Al3P2Bi (P-4m2)

Al3P2Bi was modelled from Al3P2Sb (P-4m2; itself made from AlP by substitution) by replacing Sb by Bi.

Method
Structure relaxed by r2SCAN in our DFT code. Relaxed separately: the hybrid HSE06 (our DFT code).

Computing times, on virtual CPUs of a shared AMD EPYC server
Method | k-points | One run
r2SCAN (our DFT code) | 6×6×2 | 42 s on 1 CPU
r2SCAN+D4 (our DFT code) | 6×6×2 | 28 s on 1 CPU
TASK (GPAW) | 6×6×2 | not given
r2SCAN0 (our DFT code) | 4×4×1 | 97 s on 1 CPU
HSE06 (our DFT code) | 4×4×1 | 71 s on 1 CPU
One run is the wall time to compute the 12-atom cell from scratch, at fixed geometry with those k-points, plus any analysis of its bands, orbitals and charges, which differs between methods. Semilocal runs correct the energies, forces and stresses of r2SCAN0 (our DFT code) and HSE06 (our DFT code) for a coarse k-mesh, and a single run's time leaves them out.

Spin-orbit coupling is left out of the properties listed below, though the crystal holds Bi. The formation energy's elemental references include orthorhombic P. For the thermal conductivity, force constants were fitted to randomly displaced supercells, with k-meshes of their own, for the phonons' Boltzmann equation with three-phonon, four-phonon and isotope scattering. The crystal is perfect, ordered and at its 0 K volume, and conduction and scattering by electrons are left out. With r2SCAN or PBEsol, half of about 90 measured crystals came within a fifth and nine in ten within a factor of 2, not counting the softest and most anharmonic, for which no value is given. Where a gap was too narrow for Born charges, long-range dipole forces are left out, which in tests changed a value by up to about 10%. A random alloy can conduct several times less than an ordered one, and tens of times less if its masses differ widely. A learned potential lacks long-range dipole forces, and is typically 10 to 25% from DFT. The HSE06 k-mesh is coarse, which can put its gap about 0.05 eV off.

Structure
The crystal is tetragonal (P-4m2). Its primitive cell in fractional coordinates:
a, b, c = 4.076, 4.076, 17.259 Å; α, β, γ = 90°, 90°, 90°
Al 0 0 0.6991
Al 0.5 0.5 0.85
Al 0 0 0
Al 0.5 0.5 0.15
Al 0 0 0.3009
Al 0.5 0.5 0.5
P 0 0.5 0.7748
P 0.5 0 0.925
P 0 0.5 0.075
P 0.5 0 0.2252
Bi 0 0.5 0.4007
Bi 0.5 0 0.5993

Stability
At 0 K, r2SCAN finds no imaginary vibration at the zone centre.

Properties
Method | Band gap (eV) | Formation energy (eV/atom) | Volume per atom (Å³) | Mean lattice thermal conductivity at 300 K (W/(m K))
r2SCAN | 0.44 | −0.409 | 23.89 | 16.0
HSE06 | 0.72 | −0.413 | 23.81 | n/a

In r2SCAN the gap is indirect; the valence edge is mainly Bi p; the conduction edge is mainly Al p. r2SCAN0 typically makes a semiconductor's gap 0.7 eV too wide. The hybrid r2SCAN0 in our DFT code disagrees on the band gap, giving 1.53 eV. PBEsol in our DFT code disagrees on the mean lattice thermal conductivity at 300 K, giving 9.0 W/(m K).